Relaxed structures: La2Au4Zn2AlGa

Shear strain was applied to La2Au4Zn2AlGa between [100] and [010]. The strain is the decrease of the right angle between them, in hundredths of a radian. Indices refer to the conventional cell of the ordered crystal (C222). On the tetragonal axes of the simpler crystal in which Ga and Al aren't told apart, [010] is of the type <001> and [100] is of the type <110>. Only the atoms relaxed in the strained cells.

La2Au4Zn2AlGa (C222), relaxed in r2SCAN (doubtful: the k-mesh, or the interpolation on it, may be too coarse):
{"group": "C222", "cell": {"a": 6.224, "b": 11.049, "c": 6.106}, "sites": [["Al", "2d", 0, 0, 0.5], ["Au", "8l", 0.2464, 0.1257, 0.2537], ["Ga", "2b", 0, 0.5, 0], ["La", "4k", 0.25, 0.25, 0.7525], ["Zn", "2a", 0, 0, 0], ["Zn", "2c", 0, 0.5, 0.5]]}

La2Au4Zn2AlGa (C222), relaxed in PBEsol (doubtful: the k-mesh, or the interpolation on it, may be too coarse):
{"group": "C222", "cell": {"a": 6.19, "b": 10.943, "c": 6.05}, "sites": [["Al", "2d", 0, 0, 0.5], ["Au", "8l", 0.2469, 0.1266, 0.2533], ["Ga", "2b", 0, 0.5, 0], ["La", "4k", 0.25, 0.25, 0.7526], ["Zn", "2a", 0, 0, 0], ["Zn", "2c", 0, 0.5, 0.5]]}

La2Au4Zn2AlGa (C222), relaxed in r2SCAN+SOC (doubtful: the k-mesh, or the interpolation on it, may be too coarse):
{"group": "C222", "cell": {"a": 6.166, "b": 11.066, "c": 6.108}, "sites": [["Al", "2d", 0, 0, 0.5], ["Au", "8l", 0.2465, 0.1263, 0.2536], ["Ga", "2b", 0, 0.5, 0], ["La", "4k", 0.25, 0.25, 0.7523], ["Zn", "2a", 0, 0, 0], ["Zn", "2c", 0, 0.5, 0.5]]}

La2Au4Zn2AlGa (C222), relaxed in HSE06 (doubtful: the k-mesh, or the interpolation on it, may be too coarse):
{"group": "C222", "cell": {"a": 6.283, "b": 11.073, "c": 6.1}, "sites": [["Al", "2d", 0, 0, 0.5], ["Au", "8l", 0.2462, 0.1262, 0.2539], ["Ga", "2b", 0, 0.5, 0], ["La", "4k", 0.25, 0.25, 0.7529], ["Zn", "2a", 0, 0, 0], ["Zn", "2c", 0, 0.5, 0.5]]}

La2Au4Zn2AlGa (C222), relaxed in HSEsol (doubtful: the k-mesh, or the interpolation on it, may be too coarse):
{"group": "C222", "cell": {"a": 6.3, "b": 10.83, "c": 6.028}, "sites": [["Al", "2b", 0, 0.5, 0], ["Au", "8l", 0.2471, 0.3749, 0.2468], ["Ga", "2d", 0, 0, 0.5], ["La", "4k", 0.25, 0.25, 0.7467], ["Zn", "2a", 0, 0, 0], ["Zn", "2c", 0, 0.5, 0.5]]}

La2Au4Zn2AlGa (C222), +1.8% shear strain between [100] and [010], relaxed in r2SCAN (doubtful: the k-mesh, or the interpolation on it, may be too coarse):
{"group": "P2", "cell": {"a": 6.226, "b": 6.104, "c": 6.293, "beta": 118.61}, "sites": [["Al", "1d", 0.5, 0.2498, 0.5], ["Au", "2e", 0.1312, 0.4963, 0.2486], ["Au", "2e", 0.376, 0.0037, 0.7514], ["Ga", "1b", 0, 0.75, 0.5], ["La", "1a", 0, 0.9976, 0], ["La", "1c", 0.5, 0.5027, 0], ["Zn", "1b", 0, 0.2498, 0.5], ["Zn", "1d", 0.5, 0.7501, 0.5]]}

La2Au4Zn2AlGa (C222), +1.8% shear strain between [100] and [010], relaxed in PBEsol (doubtful: the k-mesh, or the interpolation on it, may be too coarse):
{"group": "P2", "cell": {"a": 6.189, "b": 6.053, "c": 6.237, "beta": 118.71}, "sites": [["Al", "1d", 0.5, 0.2499, 0.5], ["Au", "2e", 0.1298, 0.4967, 0.2468], ["Au", "2e", 0.3764, 0.0033, 0.7532], ["Ga", "1b", 0, 0.75, 0.5], ["La", "1a", 0, 0.9976, 0], ["La", "1c", 0.5, 0.5028, 0], ["Zn", "1b", 0, 0.2497, 0.5], ["Zn", "1d", 0.5, 0.75, 0.5]]}

La2Au4Zn2AlGa (C222), +1.8% shear strain between [100] and [010], relaxed in r2SCAN+SOC (doubtful: the k-mesh, or the interpolation on it, may be too coarse):
{"group": "P2", "cell": {"a": 6.167, "b": 6.108, "c": 6.286, "beta": 118.34}, "sites": [["Al", "1d", 0.5, 0.2501, 0.5], ["Au", "2e", 0.1301, 0.4964, 0.2475], ["Au", "2e", 0.3769, 0.0036, 0.7526], ["Ga", "1b", 0, 0.7503, 0.5], ["La", "1a", 0, 0.9979, 0], ["La", "1c", 0.5, 0.5025, 0], ["Zn", "1b", 0, 0.2494, 0.5], ["Zn", "1d", 0.5, 0.7497, 0.5]]}

La2Au4Zn2AlGa (C222), +1.8% shear strain between [100] and [010], relaxed in HSE06 (doubtful: the k-mesh, or the interpolation on it, may be too coarse):
{"group": "P2", "cell": {"a": 6.27, "b": 6.11, "c": 6.316, "beta": 118.72}, "sites": [["Al", "1d", 0.5, 0.2498, 0.5], ["Au", "2e", 0.131, 0.4961, 0.2474], ["Au", "2e", 0.3767, 0.0039, 0.7526], ["Ga", "1b", 0, 0.7499, 0.5], ["La", "1a", 0, 0.9973, 0], ["La", "1c", 0.5, 0.5029, 0], ["Zn", "1b", 0, 0.2499, 0.5], ["Zn", "1d", 0.5, 0.7502, 0.5]]}

La2Au4Zn2AlGa (C222), +1.8% shear strain between [100] and [010], relaxed in HSEsol (doubtful: the k-mesh, or the interpolation on it, may be too coarse):
{"group": "P2", "cell": {"a": 6.213, "b": 6.042, "c": 6.282, "beta": 119.33}, "sites": [["Al", "1d", 0.5, 0.7505, 0.5], ["Au", "2e", 0.2495, 0.9968, 0.6255], ["Au", "2e", 0.2495, 0.5032, 0.1314], ["Ga", "1c", 0.5, 0.2503, 0], ["La", "1a", 0, 0.0031, 0], ["La", "1b", 0, 0.4966, 0.5], ["Zn", "1c", 0.5, 0.7498, 0], ["Zn", "1d", 0.5, 0.2496, 0.5]]}

La2Au4Zn2AlGa (C222), +3.6% shear strain between [100] and [010], relaxed in r2SCAN (doubtful: the k-mesh, or the interpolation on it, may be too coarse):
{"group": "P2", "cell": {"a": 6.227, "b": 6.104, "c": 6.244, "beta": 117.82}, "sites": [["Al", "1d", 0.5, 0.2495, 0.5], ["Au", "2e", 0.1346, 0.4963, 0.2485], ["Au", "2e", 0.3727, 0.0038, 0.7516], ["Ga", "1b", 0, 0.7499, 0.5], ["La", "1a", 0, 0.9977, 0], ["La", "1c", 0.5, 0.5029, 0], ["Zn", "1b", 0, 0.2497, 0.5], ["Zn", "1d", 0.5, 0.7503, 0.5]]}

La2Au4Zn2AlGa (C222), +3.6% shear strain between [100] and [010], relaxed in PBEsol (doubtful: the k-mesh, or the interpolation on it, may be too coarse):
{"group": "P2", "cell": {"a": 6.188, "b": 6.053, "c": 6.189, "beta": 117.92}, "sites": [["Al", "1d", 0.5, 0.7503, 0.5], ["Au", "2e", 0.2466, 0.9967, 0.6269], ["Au", "2e", 0.2467, 0.5033, 0.1331], ["Ga", "1c", 0.5, 0.25, 0], ["La", "1a", 0, 0.0023, 0], ["La", "1b", 0, 0.497, 0.5], ["Zn", "1c", 0.5, 0.7505, 0], ["Zn", "1d", 0.5, 0.25, 0.5]]}

La2Au4Zn2AlGa (C222), +3.6% shear strain between [100] and [010], relaxed in r2SCAN+SOC (doubtful: the k-mesh, or the interpolation on it, may be too coarse):
{"group": "P2", "cell": {"a": 6.167, "b": 6.108, "c": 6.237, "beta": 117.54}, "sites": [["Al", "1d", 0.5, 0.2503, 0.5], ["Au", "2e", 0.1328, 0.4964, 0.2474], ["Au", "2e", 0.3742, 0.0037, 0.7527], ["Ga", "1b", 0, 0.7506, 0.5], ["La", "1a", 0, 0.9981, 0], ["La", "1c", 0.5, 0.5028, 0], ["Zn", "1b", 0, 0.2488, 0.5], ["Zn", "1d", 0.5, 0.7494, 0.5]]}

La2Au4Zn2AlGa (C222), +3.6% shear strain between [100] and [010], relaxed in HSE06 (doubtful: the k-mesh, or the interpolation on it, may be too coarse):
{"group": "P2", "cell": {"a": 6.267, "b": 6.11, "c": 6.27, "beta": 117.93}, "sites": [["Al", "1d", 0.5, 0.7507, 0.5], ["Au", "2e", 0.2472, 0.9961, 0.627], ["Au", "2e", 0.2473, 0.5039, 0.1346], ["Ga", "1c", 0.5, 0.2503, 0], ["La", "1a", 0, 0.0026, 0], ["La", "1b", 0, 0.497, 0.5], ["Zn", "1c", 0.5, 0.7501, 0], ["Zn", "1d", 0.5, 0.2495, 0.5]]}

La2Au4Zn2AlGa (C222), +3.6% shear strain between [100] and [010], relaxed in HSEsol (doubtful: the k-mesh, or the interpolation on it, may be too coarse):
{"group": "P2", "cell": {"a": 6.164, "b": 6.042, "c": 6.283, "beta": 118.55}, "sites": [["Al", "1d", 0.5, 0.7511, 0.5], ["Au", "2e", 0.2493, 0.9968, 0.6293], ["Au", "2e", 0.2494, 0.5033, 0.1351], ["Ga", "1c", 0.5, 0.2506, 0], ["La", "1a", 0, 0.0028, 0], ["La", "1b", 0, 0.4966, 0.5], ["Zn", "1c", 0.5, 0.7496, 0], ["Zn", "1d", 0.5, 0.2491, 0.5]]}

La2Au4Zn2AlGa (C222), +5.4% shear strain between [100] and [010], relaxed in r2SCAN (doubtful):
{"group": "P2", "cell": {"a": 6.196, "b": 6.104, "c": 6.228, "beta": 117.03}, "sites": [["Al", "1d", 0.5, 0.7508, 0.5], ["Au", "2e", 0.2482, 0.9962, 0.6306], ["Au", "2e", 0.2484, 0.5038, 0.1377], ["Ga", "1c", 0.5, 0.2502, 0], ["La", "1a", 0, 0.0021, 0], ["La", "1b", 0, 0.4969, 0.5], ["Zn", "1c", 0.5, 0.7505, 0], ["Zn", "1d", 0.5, 0.2496, 0.5]]}

La2Au4Zn2AlGa (C222), +5.4% shear strain between [100] and [010], relaxed in PBEsol (doubtful: the k-mesh, or the interpolation on it, may be too coarse):
{"group": "P2", "cell": {"a": 6.14, "b": 6.053, "c": 6.19, "beta": 117.13}, "sites": [["Al", "1d", 0.5, 0.7505, 0.5], ["Au", "2e", 0.2463, 0.9966, 0.6302], ["Au", "2e", 0.2464, 0.5034, 0.1363], ["Ga", "1c", 0.5, 0.25, 0], ["La", "1a", 0, 0.0021, 0], ["La", "1b", 0, 0.4968, 0.5], ["Zn", "1c", 0.5, 0.7507, 0], ["Zn", "1d", 0.5, 0.2499, 0.5]]}

La2Au4Zn2AlGa (C222), +5.4% shear strain between [100] and [010], relaxed in r2SCAN+SOC (doubtful: the k-mesh, or the interpolation on it, may be too coarse):
{"group": "P2", "cell": {"a": 6.168, "b": 6.108, "c": 6.189, "beta": 116.75}, "sites": [["Al", "1d", 0.5, 0.2506, 0.5], ["Au", "2e", 0.1354, 0.4964, 0.2473], ["Au", "2e", 0.3715, 0.0037, 0.7529], ["Ga", "1b", 0, 0.751, 0.5], ["La", "1a", 0, 0.9983, 0], ["La", "1c", 0.5, 0.5031, 0], ["Zn", "1b", 0, 0.248, 0.5], ["Zn", "1d", 0.5, 0.7489, 0.5]]}

La2Au4Zn2AlGa (C222), +5.4% shear strain between [100] and [010], relaxed in HSE06 (doubtful: the k-mesh, or the interpolation on it, may be too coarse):
{"group": "P2", "cell": {"a": 6.218, "b": 6.11, "c": 6.271, "beta": 117.14}, "sites": [["Al", "1d", 0.5, 0.7511, 0.5], ["Au", "2e", 0.247, 0.9961, 0.6306], ["Au", "2e", 0.2471, 0.5039, 0.138], ["Ga", "1c", 0.5, 0.2505, 0], ["La", "1a", 0, 0.0023, 0], ["La", "1b", 0, 0.497, 0.5], ["Zn", "1c", 0.5, 0.7501, 0], ["Zn", "1d", 0.5, 0.2491, 0.5]]}

La2Au4Zn2AlGa (C222), +5.4% shear strain between [100] and [010], relaxed in HSEsol (doubtful: the k-mesh, or the interpolation on it, may be too coarse):
{"group": "P2", "cell": {"a": 6.116, "b": 6.042, "c": 6.284, "beta": 117.77}, "sites": [["Al", "1d", 0.5, 0.7517, 0.5], ["Au", "2e", 0.249, 0.9968, 0.633], ["Au", "2e", 0.2491, 0.5033, 0.1386], ["Ga", "1c", 0.5, 0.2511, 0], ["La", "1a", 0, 0.0025, 0], ["La", "1b", 0, 0.4966, 0.5], ["Zn", "1c", 0.5, 0.7493, 0], ["Zn", "1d", 0.5, 0.2486, 0.5]]}
